Relaxed structures: CuAlTe2

A uniaxial stress strained a sheet of CuAlTe2 in its plane, at right angles to a shortest lattice vector. Positive strain is tensile. The atoms and the rest of the lattice relaxed, so that the only stress is the imposed one.

A sheet of CuAlTe2, relaxed in PBEsol (GPAW):
4
Lattice="0 4.0442 0 -4.0442 0 0 0 0 16.5958" pbc="T T F"
Te -2.022 0 6.584
Cu 0 0 8.298
Al -2.022 2.022 8.298
Te 0 2.022 10.012

A sheet of CuAlTe2, +1.5% uniaxial strain in its plane, at right angles to a shortest lattice vector, relaxed in PBEsol (GPAW):
4
Lattice="0 4.0444 0 -4.1049 0 0 0 0 16.5958" pbc="T T F"
Te -2.052 0 6.596
Cu 0 0 8.287
Al -2.052 2.022 8.309
Te 0 2.022 10.001

A sheet of CuAlTe2, +3% uniaxial strain in its plane, at right angles to a shortest lattice vector, relaxed in PBEsol (GPAW):
4
Lattice="0 4.0455 0 -4.1656 0 0 0 0 16.5958" pbc="T T F"
Te -2.083 0 6.607
Cu 0 0 8.277
Al -2.083 2.023 8.318
Te 0 2.023 9.989

A sheet of CuAlTe2, +6% uniaxial strain in its plane, at right angles to a shortest lattice vector, relaxed in PBEsol (GPAW):
4
Lattice="0 4.0502 0 -4.2869 0 0 0 0 16.5958" pbc="T T F"
Te -2.143 0 6.63
Cu 0 0 8.262
Al -2.143 2.025 8.335
Te 0 2.025 9.965

A sheet of CuAlTe2, +6% uniaxial strain in its plane, at right angles to a shortest lattice vector, other dimensions held, relaxed in PBEsol (GPAW):
4
Lattice="0 4.0442 0 -4.2869 0 0 0 0 16.5958" pbc="T T F"
Te -2.143 0 6.629
Cu 0 0 8.261
Al -2.143 2.022 8.336
Te 0 2.022 9.966
